Trigonal ScKTe2 from first principles

This crystal was derived from ScAgTe2 (P-3m1) by replacing Ag by K.

Method
We optimised the atoms and lattice with plane-wave r2SCAN in VASP, keeping the symmetry. We then ran G0W0@r2SCAN (VASP) on the result.

Computing times, on virtual CPUs of a shared AMD EPYC server
Method | k-points | One run
r2SCAN (VASP) | 9×9×5 | 1.7 min on 1 CPU
HLE17 (VASP) | 9×9×5 | 4 min on 1 CPU
mBJ (VASP) | 9×9×5 | 6 min on 1 CPU
B1WC (VASP) | 5×5×3 | 2 min on 6 CPUs
HSE06 (VASP) | 5×5×3 | 3 min on 6 CPUs
G0W0@r2SCAN (VASP) | 4×4×2 | 8.8 min on 16 CPUs
evGW@r2SCAN (VASP) | 4×4×2 | 6.1 min on 12 CPUs
One run is the wall time to compute the 4-atom cell from scratch, at fixed geometry with those k-points, plus any analysis of its bands, orbitals and charges, which differs between methods.

The G0W0@r2SCAN gap is rough, as its basis and k-mesh aren't fully converged. Spin-orbit coupling is left out of the properties listed below, though the crystal holds Te. For the thermal conductivity, force constants were fitted to randomly displaced supercells, with k-meshes of their own, for the phonons' Boltzmann equation with three-phonon, four-phonon and isotope scattering. The crystal is perfect, ordered and at its 0 K volume, and conduction and scattering by electrons are left out. With r2SCAN or PBEsol, half of about 90 measured crystals came within a fifth and nine in ten within a factor of 2, not counting the softest and most anharmonic, for which no value is given. Where no program gave Born charges under r2SCAN, PBEsol's were used, which in eleven tests changed a value by up to 4%. A learned potential lacks long-range dipole forces, and is typically 10 to 25% from DFT.

Structure
data_ScKTe2
_symmetry_space_group_name_H-M 'P-3m1'
_symmetry_Int_Tables_number 164
_cell_length_a 4.29
_cell_length_b 4.29
_cell_length_c 8.27
_cell_angle_alpha 90
_cell_angle_beta 90
_cell_angle_gamma 120
loop_
_atom_site_label
_atom_site_fract_x
_atom_site_fract_y
_atom_site_fract_z
Sc1 0 0 0.5
K1 0 0 0
Te1 0.3333 0.6667 0.3023

Properties
Property | Method and value
Band gap (eV) | r2SCAN gives 1.18, G0W0@r2SCAN gives 2.22
Formation energy (eV/atom) | r2SCAN gives −1.481
Volume per atom (Å³) | r2SCAN gives 32.95
Mean lattice thermal conductivity at 300 K (W/(m K)) | r2SCAN gives 3.43

In r2SCAN the gap is indirect; the valence edge is mainly Te p; the conduction edge is mainly Sc d. evGW@r2SCAN tends to overestimate gaps. The self-consistent evGW@r2SCAN in the program VASP gives a band gap of 2.80 eV. LDA in the program GPAW disagrees on the volume per atom, giving 30.09 Å³. Local-orbital vdW-DF2 in the program SIESTA disagrees on the volume per atom, giving 35.33 Å³.

Stability
At 0 K, r2SCAN finds no imaginary vibration at the zone centre.